Relaxed structures: Hf2PtSe4Te2

In Hf2PtSe4Te2, a fraction x of the Te atoms was replaced by S. Every composition used one cell of 9 atoms with 2 of these sites, and the atoms and the lattice relaxed.

Hf2PtSe4Te2 (Cm), relaxed in HSE06+D3 (VASP):
{"group": "Cm", "cell": {"a": 19.049, "b": 3.799, "c": 6.405, "beta": 91.07}, "sites": [["Hf", "2a", 0.1707, 0.5, 0.0113], ["Hf", "2a", 0.3454, 0, 0.0296], ["Pt", "2a", 0.4929, 0.5, 0.995], ["Se", "2a", 0.0464, 0.5, 0.2034], ["Se", "2a", 0.2215, 0, 0.2499], ["Se", "2a", 0.3927, 0.5, 0.2723], ["Se", "2a", 0.4468, 0, 0.7696], ["Te", "2a", 0.1011, 0, 0.736], ["Te", "2a", 0.2825, 0.5, 0.7328]]}

Hf2PtSe4Te2 (Cm), relaxed in rev-vdW-DF2 (VASP):
{"group": "Cm", "cell": {"a": 18.956, "b": 3.826, "c": 6.292, "beta": 91.63}, "sites": [["Hf", "2a", 0.1709, 0.5, 0.0102], ["Hf", "2a", 0.3476, 0, 0.0321], ["Pt", "2a", 0.4912, 0.5, 0.9949], ["Se", "2a", 0.047, 0.5, 0.2127], ["Se", "2a", 0.2218, 0, 0.2559], ["Se", "2a", 0.3927, 0.5, 0.2873], ["Se", "2a", 0.4454, 0, 0.7564], ["Te", "2a", 0.1006, 0, 0.724], ["Te", "2a", 0.2828, 0.5, 0.7265]]}

Hf2PtSe4Te2 (Cm), relaxed in vdW-DF3-opt2 (Quantum ESPRESSO):
{"group": "Cm", "cell": {"a": 18.972, "b": 3.828, "c": 6.277, "beta": 91.56}, "sites": [["Hf", "2a", 0.1699, 0.5, 0.0099], ["Hf", "2a", 0.3475, 0, 0.0317], ["Pt", "2a", 0.4914, 0.5, 0.9956], ["Se", "2a", 0.0465, 0.5, 0.2143], ["Se", "2a", 0.2216, 0, 0.2556], ["Se", "2a", 0.393, 0.5, 0.2878], ["Se", "2a", 0.4461, 0, 0.7572], ["Te", "2a", 0.1009, 0, 0.7213], ["Te", "2a", 0.283, 0.5, 0.7266]]}

Hf2PtSe4Te2 (Cm), relaxed in r2SCAN+rVV10 (VASP):
{"group": "Cm", "cell": {"a": 19.14, "b": 3.825, "c": 6.36, "beta": 91.39}, "sites": [["Hf", "2a", 0.1692, 0.5, 0.0096], ["Hf", "2a", 0.345, 0, 0.0317], ["Pt", "2a", 0.4938, 0.5, 0.9954], ["Se", "2a", 0.0475, 0.5, 0.2098], ["Se", "2a", 0.2215, 0, 0.2483], ["Se", "2a", 0.3937, 0.5, 0.2752], ["Se", "2a", 0.446, 0, 0.7688], ["Te", "2a", 0.1009, 0, 0.7287], ["Te", "2a", 0.2824, 0.5, 0.7324]]}

Hf2PtSe4Te2 (Cm), relaxed in LDA (SIESTA):
{"group": "Cm", "cell": {"a": 18.647, "b": 3.781, "c": 6.114, "beta": 91.96}, "sites": [["Hf", "2a", 0.1703, 0.5, 0.0091], ["Hf", "2a", 0.3486, 0, 0.0317], ["Pt", "2a", 0.4906, 0.5, 0.9958], ["Se", "2a", 0.0474, 0.5, 0.2215], ["Se", "2a", 0.2221, 0, 0.2593], ["Se", "2a", 0.3925, 0.5, 0.2962], ["Se", "2a", 0.4452, 0, 0.7472], ["Te", "2a", 0.1005, 0, 0.7158], ["Te", "2a", 0.2828, 0.5, 0.7234]]}

Hf2PtSe4TeS (Cm), relaxed in rev-vdW-DF2 (VASP):
{"group": "Cm", "cell": {"a": 18.747, "b": 3.77, "c": 6.077, "beta": 91.31}, "sites": [["Hf", "2a", 0.175, 0.5, 0.005], ["Hf", "2a", 0.3441, 0, 0.0139], ["Pt", "2a", 0.4904, 0.5, 0.9876], ["S", "2a", 0.2835, 0.5, 0.7802], ["Se", "2a", 0.0472, 0.5, 0.2123], ["Se", "2a", 0.2212, 0, 0.2725], ["Se", "2a", 0.3913, 0.5, 0.2856], ["Se", "2a", 0.4448, 0, 0.7336], ["Te", "2a", 0.1024, 0, 0.7092]]}

Hf2PtSe4TeS (Cm), relaxed in r2SCAN+D3(BJ) (VASP):
{"group": "Cm", "cell": {"a": 18.843, "b": 3.761, "c": 6.134, "beta": 91.28}, "sites": [["Hf", "2a", 0.1734, 0.5, 0.0036], ["Hf", "2a", 0.3421, 0, 0.0157], ["Pt", "2a", 0.4927, 0.5, 0.9873], ["S", "2a", 0.2828, 0.5, 0.7864], ["Se", "2a", 0.0477, 0.5, 0.2086], ["Se", "2a", 0.2211, 0, 0.2647], ["Se", "2a", 0.3929, 0.5, 0.2758], ["Se", "2a", 0.4447, 0, 0.7451], ["Te", "2a", 0.1026, 0, 0.7128]]}

Hf2PtSe4TeS (Cm), relaxed in vdW-DF3-opt2 (Quantum ESPRESSO):
{"group": "Cm", "cell": {"a": 18.749, "b": 3.773, "c": 6.07, "beta": 91.3}, "sites": [["Hf", "2a", 0.1741, 0.5, 0.0036], ["Hf", "2a", 0.3439, 0, 0.0146], ["Pt", "2a", 0.4907, 0.5, 0.9885], ["S", "2a", 0.2837, 0.5, 0.7807], ["Se", "2a", 0.047, 0.5, 0.2134], ["Se", "2a", 0.2209, 0, 0.2715], ["Se", "2a", 0.3918, 0.5, 0.2863], ["Se", "2a", 0.4452, 0, 0.7354], ["Te", "2a", 0.1026, 0, 0.706]]}

Hf2PtSe4TeS (Cm), relaxed in r2SCAN+rVV10 (VASP):
{"group": "Cm", "cell": {"a": 18.871, "b": 3.767, "c": 6.16, "beta": 91.28}, "sites": [["Hf", "2a", 0.1734, 0.5, 0.0037], ["Hf", "2a", 0.3421, 0, 0.0156], ["Pt", "2a", 0.4928, 0.5, 0.9873], ["S", "2a", 0.2827, 0.5, 0.7871], ["Se", "2a", 0.0476, 0.5, 0.208], ["Se", "2a", 0.2211, 0, 0.2641], ["Se", "2a", 0.393, 0.5, 0.2749], ["Se", "2a", 0.4447, 0, 0.7459], ["Te", "2a", 0.1026, 0, 0.7135]]}

Hf2PtSe4TeS (Cm), relaxed in LDA (SIESTA):
{"group": "Cm", "cell": {"a": 18.448, "b": 3.723, "c": 5.927, "beta": 91.27}, "sites": [["Hf", "2a", 0.1756, 0.5, 0.0039], ["Hf", "2a", 0.3446, 0, 0.0133], ["Pt", "2a", 0.4895, 0.5, 0.9887], ["S", "2a", 0.2843, 0.5, 0.7758], ["Se", "2a", 0.0476, 0.5, 0.2185], ["Se", "2a", 0.2211, 0, 0.2767], ["Se", "2a", 0.3898, 0.5, 0.2935], ["Se", "2a", 0.4446, 0, 0.7251], ["Te", "2a", 0.1028, 0, 0.7045]]}

Hf2PtSe4S2 (Cm), relaxed in HSE06+D3 (VASP):
{"group": "Cm", "cell": {"a": 18.488, "b": 3.687, "c": 6.192, "beta": 91.96}, "sites": [["Hf", "2a", 0.1591, 0.5, 0.9819], ["Hf", "2a", 0.3309, 0, 0.9945], ["Pt", "2a", 0.0044, 0, 0.0001], ["S", "2a", 0.1059, 0, 0.7549], ["S", "2a", 0.2761, 0.5, 0.7664], ["Se", "2a", 0.0523, 0.5, 0.2434], ["Se", "2a", 0.2212, 0, 0.2485], ["Se", "2a", 0.3984, 0.5, 0.2427], ["Se", "2a", 0.4518, 0, 0.7677]]}

Hf2PtSe4S2 (Cm), relaxed in rev-vdW-DF2 (VASP):
{"group": "Cm", "cell": {"a": 18.418, "b": 3.707, "c": 6.033, "beta": 92.25}, "sites": [["Hf", "2a", 0.1569, 0.5, 0.9793], ["Hf", "2a", 0.3294, 0, 0.9946], ["Pt", "2a", 0.0064, 0, 0.0007], ["S", "2a", 0.1072, 0, 0.738], ["S", "2a", 0.2759, 0.5, 0.7574], ["Se", "2a", 0.0538, 0.5, 0.2593], ["Se", "2a", 0.2206, 0, 0.2585], ["Se", "2a", 0.3985, 0.5, 0.2536], ["Se", "2a", 0.4513, 0, 0.7587]]}

Hf2PtSe4S2 (Cm), relaxed in r2SCAN+D3(BJ) (VASP):
{"group": "Cm", "cell": {"a": 18.524, "b": 3.699, "c": 6.059, "beta": 91.9}, "sites": [["Hf", "2a", 0.1596, 0.5, 0.98], ["Hf", "2a", 0.3314, 0, 0.9954], ["Pt", "2a", 0.004, 0, 0.0003], ["S", "2a", 0.1061, 0, 0.7486], ["S", "2a", 0.2766, 0.5, 0.7622], ["Se", "2a", 0.0528, 0.5, 0.2488], ["Se", "2a", 0.2209, 0, 0.2531], ["Se", "2a", 0.3976, 0.5, 0.251], ["Se", "2a", 0.451, 0, 0.7604]]}

Hf2PtSe4S2 (Cm), relaxed in LDA (SIESTA):
{"group": "Cm", "cell": {"a": 18.133, "b": 3.659, "c": 5.865, "beta": 92.41}, "sites": [["Hf", "2a", 0.1555, 0.5, 0.9789], ["Hf", "2a", 0.3277, 0, 0.9942], ["Pt", "2a", 0.0085, 0, 0.9995], ["S", "2a", 0.1079, 0, 0.7294], ["S", "2a", 0.2751, 0.5, 0.7522], ["Se", "2a", 0.0549, 0.5, 0.2703], ["Se", "2a", 0.2205, 0, 0.2656], ["Se", "2a", 0.3989, 0.5, 0.2566], ["Se", "2a", 0.4509, 0, 0.7532]]}
